Relaxed structures: Y2Ru2Zn

Shear strain was applied to Y2Ru2Zn between [010] and [100]. The strain is the decrease of the right angle between them, in hundredths of a radian. Indices refer to the conventional cell of the ordered crystal (Immm). Only the atoms relaxed in the strained cells.

Y2Ru2Zn (Immm), relaxed in LDA (VASP):
{"group": "Immm", "cell": {"a": 4.212, "b": 5.464, "c": 8.159}, "sites": [["Ru", "4g", 0, 0.2746, 0], ["Y", "4i", 0, 0, 0.2944], ["Zn", "2b", 0, 0.5, 0.5]]}

Y2Ru2Zn (Immm), relaxed in r2SCAN+rVV10 (our DFT code):
{"group": "Immm", "cell": {"a": 4.288, "b": 5.502, "c": 8.322}, "sites": [["Ru", "4g", 0, 0.275, 0], ["Y", "4i", 0, 0, 0.2953], ["Zn", "2b", 0, 0.5, 0.5]]}

Y2Ru2Zn (Immm), relaxed in HSE06 (our DFT code):
{"group": "Immm", "cell": {"a": 4.329, "b": 5.573, "c": 8.205}, "sites": [["Ru", "4g", 0, 0.2786, 0], ["Y", "4i", 0, 0, 0.2916], ["Zn", "2b", 0, 0.5, 0.5]]}

Y2Ru2Zn (Immm), relaxed in HSEsol (our DFT code):
{"group": "Immm", "cell": {"a": 4.284, "b": 5.522, "c": 8.128}, "sites": [["Ru", "4g", 0, 0.2773, 0], ["Y", "4i", 0, 0, 0.2917], ["Zn", "2b", 0, 0.5, 0.5]]}

Y2Ru2Zn (Immm), +1.2% shear strain between [010] and [100], relaxed in r2SCAN (our DFT code):
{"group": "C2/m", "cell": {"a": 6.961, "b": 8.356, "c": 4.304, "beta": 127.5}, "sites": [["Ru", "4i", 0.2243, 0.5, 0.7263], ["Y", "4g", 0, 0.2952, 0], ["Zn", "2c", 0, 0, 0.5]]}

Y2Ru2Zn (Immm), +1.2% shear strain between [010] and [100], relaxed in PBEsol (our DFT code):
{"group": "C2/m", "cell": {"a": 6.907, "b": 8.262, "c": 4.254, "beta": 127.32}, "sites": [["Ru", "4i", 0.2257, 0.5, 0.728], ["Y", "4g", 0, 0.295, 0], ["Zn", "2c", 0, 0, 0.5]]}

Y2Ru2Zn (Immm), +1.2% shear strain between [010] and [100], relaxed in r2SCAN+rVV10 (our DFT code):
{"group": "C2/m", "cell": {"a": 6.935, "b": 8.323, "c": 4.288, "beta": 127.5}, "sites": [["Ru", "4i", 0.225, 0.5, 0.7272], ["Y", "4g", 0, 0.2953, 0], ["Zn", "2c", 0, 0, 0.5]]}

Y2Ru2Zn (Immm), +1.2% shear strain between [010] and [100], relaxed in HSE06 (our DFT code):
{"group": "C2/m", "cell": {"a": 7.016, "b": 8.208, "c": 4.329, "beta": 127.41}, "sites": [["Ru", "4i", 0.2215, 0.5, 0.7232], ["Y", "4g", 0, 0.2917, 0], ["Zn", "2c", 0, 0, 0.5]]}

Y2Ru2Zn (Immm), +1.2% shear strain between [010] and [100], relaxed in LDA (SIESTA):
{"group": "C2/m", "cell": {"a": 6.862, "b": 8.162, "c": 4.213, "beta": 127.19}, "sites": [["Ru", "4i", 0.2266, 0.5, 0.7292], ["Y", "4g", 0, 0.2944, 0], ["Zn", "2c", 0, 0, 0.5]]}

Y2Ru2Zn (Immm), +2.4% shear strain between [010] and [100], relaxed in r2SCAN (our DFT code):
{"group": "C2/m", "cell": {"a": 6.92, "b": 8.356, "c": 4.304, "beta": 127.07}, "sites": [["Ru", "4i", 0.2243, 0.5, 0.7283], ["Y", "4g", 0, 0.2952, 0], ["Zn", "2c", 0, 0, 0.5]]}

Y2Ru2Zn (Immm), +2.4% shear strain between [010] and [100], relaxed in PBEsol (our DFT code):
{"group": "C2/m", "cell": {"a": 6.867, "b": 8.262, "c": 4.254, "beta": 126.89}, "sites": [["Ru", "4i", 0.2256, 0.5, 0.7303], ["Y", "4g", 0, 0.295, 0], ["Zn", "2c", 0, 0, 0.5]]}

Y2Ru2Zn (Immm), +2.4% shear strain between [010] and [100], relaxed in r2SCAN+rVV10 (our DFT code):
{"group": "C2/m", "cell": {"a": 6.895, "b": 8.323, "c": 4.289, "beta": 127.07}, "sites": [["Ru", "4i", 0.225, 0.5, 0.7292], ["Y", "4g", 0, 0.2953, 0], ["Zn", "2c", 0, 0, 0.5]]}

Y2Ru2Zn (Immm), +2.4% shear strain between [010] and [100], relaxed in HSE06 (our DFT code):
{"group": "C2/m", "cell": {"a": 6.975, "b": 8.208, "c": 4.33, "beta": 126.98}, "sites": [["Ru", "4i", 0.2214, 0.5, 0.7249], ["Y", "4g", 0, 0.2917, 0], ["Zn", "2c", 0, 0, 0.5]]}

Y2Ru2Zn (Immm), +2.4% shear strain between [010] and [100], relaxed in LDA (SIESTA):
{"group": "C2/m", "cell": {"a": 6.822, "b": 8.162, "c": 4.213, "beta": 126.76}, "sites": [["Ru", "4i", 0.2266, 0.5, 0.7315], ["Y", "4g", 0, 0.2945, 0], ["Zn", "2c", 0, 0, 0.5]]}

Y2Ru2Zn (Immm), +3.6% shear strain between [010] and [100], relaxed in r2SCAN (our DFT code):
{"group": "C2/m", "cell": {"a": 6.88, "b": 8.356, "c": 4.305, "beta": 126.64}, "sites": [["Ru", "4i", 0.2242, 0.5, 0.7302], ["Y", "4g", 0, 0.2952, 0], ["Zn", "2c", 0, 0, 0.5]]}

Y2Ru2Zn (Immm), +3.6% shear strain between [010] and [100], relaxed in PBEsol (our DFT code):
{"group": "C2/m", "cell": {"a": 6.826, "b": 8.262, "c": 4.254, "beta": 126.46}, "sites": [["Ru", "4i", 0.2256, 0.5, 0.7324], ["Y", "4g", 0, 0.295, 0], ["Zn", "2c", 0, 0, 0.5]]}

Y2Ru2Zn (Immm), +3.6% shear strain between [010] and [100], relaxed in LDA (VASP):
{"group": "C2/m", "cell": {"a": 6.779, "b": 8.159, "c": 4.213, "beta": 126.33}, "sites": [["Ru", "4i", 0.2253, 0.5, 0.7326], ["Y", "4g", 0, 0.2944, 0], ["Zn", "2c", 0, 0, 0.5]]}

Y2Ru2Zn (Immm), +3.6% shear strain between [010] and [100], relaxed in r2SCAN+rVV10 (our DFT code):
{"group": "C2/m", "cell": {"a": 6.854, "b": 8.323, "c": 4.289, "beta": 126.64}, "sites": [["Ru", "4i", 0.225, 0.5, 0.7311], ["Y", "4g", 0, 0.2953, 0], ["Zn", "2c", 0, 0, 0.5]]}

Y2Ru2Zn (Immm), +3.6% shear strain between [010] and [100], relaxed in HSE06 (our DFT code):
{"group": "C2/m", "cell": {"a": 6.934, "b": 8.208, "c": 4.33, "beta": 126.55}, "sites": [["Ru", "4i", 0.2214, 0.5, 0.7265], ["Y", "4g", 0, 0.2918, 0], ["Zn", "2c", 0, 0, 0.5]]}

Y2Ru2Zn (Immm), +3.6% shear strain between [010] and [100], relaxed in HSEsol (our DFT code):
{"group": "C2/m", "cell": {"a": 6.867, "b": 8.128, "c": 4.285, "beta": 126.51}, "sites": [["Ru", "4i", 0.2226, 0.5, 0.7281], ["Y", "4g", 0, 0.2919, 0], ["Zn", "2c", 0, 0, 0.5]]}
